Relaxed structures: NbIr2Cu3Al2

In NbIr2Cu3Al2, every Ir atom was replaced by Co, Ni, Ru or Rh. Each began in the structure of NbIr2Cu3Al2, and the atoms and the lattice relaxed within its symmetry.

NbIr2Cu3Al2 (P3m1), unstable to distortion according to a learned potential, relaxed in PBEsol (GPAW):
{"group": "P3m1", "cell": {"a": 4.152, "c": 7.786}, "sites": [["Al", "1a", 0, 0, 0.4251], ["Al", "1b", "1/3", "2/3", 0.7374], ["Cu", "1b", "1/3", "2/3", 0.3478], ["Cu", "1c", "2/3", "1/3", 0.5585], ["Cu", "1c", "2/3", "1/3", 0.8925], ["Ir", "1a", 0, 0, 0.7438], ["Ir", "1c", "2/3", "1/3", 0.218], ["Nb", "1a", 0, 0, 0.0769]]}

NbCo2Cu3Al2 (P3m1), unstable to distortion according to a learned potential, relaxed in PBEsol (GPAW):
{"group": "P3m1", "cell": {"a": 4.018, "c": 7.465}, "sites": [["Al", "1a", 0, 0, 0.4328], ["Al", "1b", "1/3", "2/3", 0.745], ["Co", "1a", 0, 0, 0.7501], ["Co", "1c", "2/3", "1/3", 0.2225], ["Cu", "1b", "1/3", "2/3", 0.3139], ["Cu", "1c", "2/3", "1/3", 0.5662], ["Cu", "1c", "2/3", "1/3", 0.895], ["Nb", "1a", 0, 0, 0.0746]]}

NbNi2Cu3Al2 (P3m1), relaxed in PBEsol (GPAW):
{"group": "P3m1", "cell": {"a": 4.021, "c": 7.517}, "sites": [["Al", "1a", 0, 0, 0.4323], ["Al", "1b", "1/3", "2/3", 0.7522], ["Cu", "1b", "1/3", "2/3", 0.3084], ["Cu", "1c", "2/3", "1/3", 0.5646], ["Cu", "1c", "2/3", "1/3", 0.8951], ["Nb", "1a", 0, 0, 0.0793], ["Ni", "1a", 0, 0, 0.7461], ["Ni", "1c", "2/3", "1/3", 0.2222]]}

NbRu2Cu3Al2 (P3m1), relaxed in PBEsol (GPAW):
{"group": "P3m1", "cell": {"a": 4.084, "c": 7.775}, "sites": [["Al", "1a", 0, 0, 0.3762], ["Al", "1b", "1/3", "2/3", 0.7899], ["Cu", "1b", "1/3", "2/3", 0.4602], ["Cu", "1c", "2/3", "1/3", 0.55], ["Cu", "1c", "2/3", "1/3", 0.8736], ["Nb", "1a", 0, 0, 0.0417], ["Ru", "1a", 0, 0, 0.699], ["Ru", "1c", "2/3", "1/3", 0.2094]]}

NbRh2Cu3Al2 (P3m1), unstable to distortion according to a learned potential, relaxed in PBEsol (GPAW):
{"group": "P3m1", "cell": {"a": 4.132, "c": 7.746}, "sites": [["Al", "1a", 0, 0, 0.4248], ["Al", "1b", "1/3", "2/3", 0.7339], ["Cu", "1b", "1/3", "2/3", 0.3575], ["Cu", "1c", "2/3", "1/3", 0.5581], ["Cu", "1c", "2/3", "1/3", 0.8912], ["Nb", "1a", 0, 0, 0.0754], ["Rh", "1a", 0, 0, 0.7429], ["Rh", "1c", "2/3", "1/3", 0.2162]]}

NbCo2Cu3Al2 (P3m1), held on the lattice of NbIr2Cu3Al2, relaxed in r2SCAN (VASP):
{"group": "P3m1", "cell": {"a": 4.155, "c": 7.841}, "sites": [["Al", "1a", 0, 0, 0.4339], ["Al", "1b", "1/3", "2/3", 0.7542], ["Co", "1a", 0, 0, 0.7529], ["Co", "1c", "2/3", "1/3", 0.2197], ["Cu", "1b", "1/3", "2/3", 0.2941], ["Cu", "1c", "2/3", "1/3", 0.5732], ["Cu", "1c", "2/3", "1/3", 0.8957], ["Nb", "1a", 0, 0, 0.0763]]}

NbCo2Cu3Al2 (P3m1), held on the lattice of NbIr2Cu3Al2, relaxed in PBEsol (GPAW):
{"group": "P3m1", "cell": {"a": 4.152, "c": 7.786}, "sites": [["Al", "1a", 0, 0, 0.4324], ["Al", "1b", "1/3", "2/3", 0.7582], ["Co", "1a", 0, 0, 0.7531], ["Co", "1c", "2/3", "1/3", 0.2222], ["Cu", "1b", "1/3", "2/3", 0.2836], ["Cu", "1c", "2/3", "1/3", 0.5761], ["Cu", "1c", "2/3", "1/3", 0.8984], ["Nb", "1a", 0, 0, 0.0759]]}
